Relaxed structures: Ca3HfTiO7

Hydrostatic pressure was applied to Ca3HfTiO7. The atoms and the lattice relaxed at each pressure.

Ca3HfTiO7 (I4mm), unstable to distortion according to a learned potential, relaxed in PBEsol (VASP):
{"group": "I4mm", "cell": {"a": 3.966, "c": 19.632}, "sites": [["Ca", "2a", 0, 0, 0.3122], ["Ca", "2a", 0, 0, 0.5089], ["Ca", "2a", 0, 0, 0.6833], ["Hf", "2a", 0, 0, 0.8988], ["O", "2a", 0, 0, 0.0042], ["O", "2a", 0, 0, 0.1987], ["O", "2a", 0, 0, 0.794], ["O", "4b", 0, 0.5, 0.0997], ["O", "4b", 0, 0.5, 0.3989], ["Ti", "2a", 0, 0, 0.1028]]}

Ca3HfTiO7 (I4mm), at 4 GPa, relaxed in r2SCAN (VASP):
{"group": "I4mm", "cell": {"a": 3.941, "c": 19.59}, "sites": [["Ca", "2a", 0, 0, 0.3117], ["Ca", "2a", 0, 0, 0.5069], ["Ca", "2a", 0, 0, 0.6828], ["Hf", "2a", 0, 0, 0.8989], ["O", "2a", 0, 0, 0.0042], ["O", "2a", 0, 0, 0.1988], ["O", "2a", 0, 0, 0.7944], ["O", "4b", 0, 0.5, 0.0995], ["O", "4b", 0, 0.5, 0.4004], ["Ti", "2a", 0, 0, 0.1023]]}

Ca3HfTiO7 (I4mm), at 4 GPa, relaxed in PBEsol (VASP):
{"group": "I4mm", "cell": {"a": 3.934, "c": 19.458}, "sites": [["Ca", "2a", 0, 0, 0.312], ["Ca", "2a", 0, 0, 0.5075], ["Ca", "2a", 0, 0, 0.6826], ["Hf", "2a", 0, 0, 0.8985], ["O", "2a", 0, 0, 0.0042], ["O", "2a", 0, 0, 0.1994], ["O", "2a", 0, 0, 0.7936], ["O", "4b", 0, 0.5, 0.0997], ["O", "4b", 0, 0.5, 0.4], ["Ti", "2a", 0, 0, 0.1027]]}

Ca3HfTiO7 (I4mm), at 8 GPa, relaxed in r2SCAN (VASP):
{"group": "I4mm", "cell": {"a": 3.913, "c": 19.44}, "sites": [["Ca", "2a", 0, 0, 0.3118], ["Ca", "2a", 0, 0, 0.5062], ["Ca", "2a", 0, 0, 0.6823], ["Hf", "2a", 0, 0, 0.8987], ["O", "2a", 0, 0, 0.0041], ["O", "2a", 0, 0, 0.1994], ["O", "2a", 0, 0, 0.794], ["O", "4b", 0, 0.5, 0.0995], ["O", "4b", 0, 0.5, 0.4011], ["Ti", "2a", 0, 0, 0.1023]]}

Ca3HfTiO7 (I4mm), at 8 GPa, relaxed in PBEsol (VASP):
{"group": "I4mm", "cell": {"a": 3.905, "c": 19.303}, "sites": [["Ca", "2a", 0, 0, 0.3119], ["Ca", "2a", 0, 0, 0.5064], ["Ca", "2a", 0, 0, 0.6818], ["Hf", "2a", 0, 0, 0.8982], ["O", "2a", 0, 0, 0.0042], ["O", "2a", 0, 0, 0.2], ["O", "2a", 0, 0, 0.7932], ["O", "4b", 0, 0.5, 0.0997], ["O", "4b", 0, 0.5, 0.4012], ["Ti", "2a", 0, 0, 0.1026]]}

Ca3HfTiO7 (I4mm), at 12 GPa, relaxed in r2SCAN (VASP):
{"group": "I4mm", "cell": {"a": 3.887, "c": 19.303}, "sites": [["Ca", "2a", 0, 0, 0.3118], ["Ca", "2a", 0, 0, 0.5055], ["Ca", "2a", 0, 0, 0.6818], ["Hf", "2a", 0, 0, 0.8984], ["O", "2a", 0, 0, 0.0041], ["O", "2a", 0, 0, 0.1998], ["O", "2a", 0, 0, 0.7936], ["O", "4b", 0, 0.5, 0.0995], ["O", "4b", 0, 0.5, 0.4019], ["Ti", "2a", 0, 0, 0.1022]]}

Ca3HfTiO7 (I4mm), at 12 GPa, relaxed in PBEsol (VASP):
{"group": "I4mm", "cell": {"a": 3.878, "c": 19.165}, "sites": [["Ca", "2a", 0, 0, 0.3117], ["Ca", "2a", 0, 0, 0.5054], ["Ca", "2a", 0, 0, 0.6811], ["Hf", "2a", 0, 0, 0.8977], ["O", "2a", 0, 0, 0.0042], ["O", "2a", 0, 0, 0.2005], ["O", "2a", 0, 0, 0.7927], ["O", "4b", 0, 0.5, 0.0997], ["O", "4b", 0, 0.5, 0.4024], ["Ti", "2a", 0, 0, 0.1024]]}

Ca3HfTiO7 (I4mm), at 16 GPa, relaxed in r2SCAN (VASP):
{"group": "I4mm", "cell": {"a": 3.863, "c": 19.179}, "sites": [["Ca", "2a", 0, 0, 0.3118], ["Ca", "2a", 0, 0, 0.5049], ["Ca", "2a", 0, 0, 0.6814], ["Hf", "2a", 0, 0, 0.898], ["O", "2a", 0, 0, 0.004], ["O", "2a", 0, 0, 0.2003], ["O", "2a", 0, 0, 0.7932], ["O", "4b", 0, 0.5, 0.0994], ["O", "4b", 0, 0.5, 0.4027], ["Ti", "2a", 0, 0, 0.1021]]}

Ca3HfTiO7 (I4mm), at 16 GPa, relaxed in PBEsol (VASP):
{"group": "I4mm", "cell": {"a": 3.852, "c": 19.044}, "sites": [["Ca", "2a", 0, 0, 0.3115], ["Ca", "2a", 0, 0, 0.5046], ["Ca", "2a", 0, 0, 0.6805], ["Hf", "2a", 0, 0, 0.8972], ["O", "2a", 0, 0, 0.0041], ["O", "2a", 0, 0, 0.2009], ["O", "2a", 0, 0, 0.7923], ["O", "4b", 0, 0.5, 0.0997], ["O", "4b", 0, 0.5, 0.4038], ["Ti", "2a", 0, 0, 0.1021]]}
